Crystal record: SrLaSi2 (Pmc21)

SrLaSi2 was built from CaLaSi2 (Pmc21) by replacing Ca by Sr.

The geometry is from r2SCAN (500 eV cutoff) under symmetry constraints. Values from the hybrid HSE06 follow a separate relaxation.

Computing times, on virtual CPUs of a shared Intel Xeon server
Method | k-points | One run
r2SCAN | 9×6×4 | 2.4 min on 1 CPU
r2SCAN+SOC | 9×6×4 | 2.5 min on 12 CPUs
HSE06 | 7×5×3 | 3.6 min on 2 CPUs
One run is the wall time to compute the 8-atom cell from scratch, at fixed geometry with those k-points, plus any analysis of its bands, orbitals and charges, which differs between methods.

The resistivity is only the part that phonons cause in a perfect, ordered crystal, by the Boltzmann equation with harmonic phonons and no thermal expansion. In tests, half of 74 compounds measured 1.1 to 2 times r2SCAN's value, or 1.2 to 2.1 times PBEsol's, in part from their defects. A quarter measured more, carbides often several times as much, and a few about a third less than was computed. With a mean free path under about 3 nm a real metal's resistivity begins to saturate. That is left out, and may be why PBEsol puts titanium's and vanadium's about 25% high. Vanadium's is 60% high in r2SCAN, which makes its coupling too strong. The mean over directions is the inverse of the mean conductivity, and is near a polycrystal's value. HSE06 tends to make a metal's bands too wide and its moments too large, so a GGA is often nearer to measurement.

The crystal is orthorhombic (Pmc21). Its primitive cell in JSON:
{"lattice_angstrom": [[4.0159, 0.0, 0.0], [0.0, 6.105, 0.0], [0.0, 0.0, 8.6497]], "species": ["Si", "Si", "Si", "Si", "Sr", "Sr", "La", "La"], "fractional": [[0.0, 0.3761, 0.6468], [0.0, 0.6239, 0.1468], [0.5, 0.1506, 0.71], [0.5, 0.8494, 0.21], [0.0, 0.1364, 0.0009], [0.0, 0.8636, 0.5009], [0.5, 0.3576, 0.3622], [0.5, 0.6424, 0.8622]]}

Property | Method and value
Formation energy (eV/atom) | r2SCAN gives −0.635, HSE06 gives −0.611
Volume per atom (Å³) | r2SCAN gives 26.51, HSE06 gives 26.34
Resistivity from phonons at 300 K (mean over directions), in μΩ cm | r2SCAN gives 129.4

It has no band gap in r2SCAN, and the states at the Fermi level are mainly La d and Si p. It has none in HSE06 either.

At 0 K, r2SCAN finds no imaginary vibration in a supercell of 96 atoms.